MnNiSe2 (R-3m)

This crystal was derived from MnNiTe2 (C2/m; itself made from MnS by substitution) by replacing Te by Se.

Method
GPAW relaxed the cell in PBEsol, with GPAW's PBE PAW data sets, plane waves to 600 eV, Gaussian smearing of 0.1 eV. That geometry also served for r2SCAN (VASP). A copy was also relaxed with the machine-learned potential MACE-MPA-0.

Computing times, on virtual CPUs of a shared server
Method | k-points | One run
PBEsol (GPAW) | 11×11×11 | 5.2 min on 8 CPUs
r2SCAN (VASP) | 11×11×11 | not given
MACE-MPA-0 | n/a | under 1 s on 1 CPU
One run is the wall time to compute the 4-atom cell from scratch, at fixed geometry with those k-points, plus any analysis of its bands, orbitals and charges, which differs between methods.

The density of states is a broadened average over interpolated bands, and can be 20% or more from the value at the Fermi level itself. The formation energy's elemental references include antiferromagnetic fcc Mn. The Fermi velocity is from interpolated bands, which at times puts it 10 to 20% too low. The spins were started parallel, and another order may lie lower.

Structure
The crystal is trigonal (R-3m). Its primitive cell in extended XYZ format, in Å:
4
Lattice="3.1152 -1.7986 0.0059 3.1152 1.7986 0.0059 -2.0878 0 5.8479" pbc="T T T"
Mn 2.071 0 2.93
Ni 0 0 0
Se 4.151 0 1.383
Se -0.008 0 4.477

Properties
Formation energy (eV/atom): MACE-MPA-0 gives −0.231
Spin moment per atom (μB): r2SCAN gives 1.39
Volume per atom (Å³): MACE-MPA-0 gives 17.78
Bulk modulus (GPa): MACE-MPA-0 gives 82
Density of states at E_F (states/eV per atom): r2SCAN gives 0.76
Mean Fermi velocity (10⁵ m/s): r2SCAN gives 4.1

Stability
At 0 K, MACE-MPA-0 finds no imaginary vibration in a supercell of 32 atoms.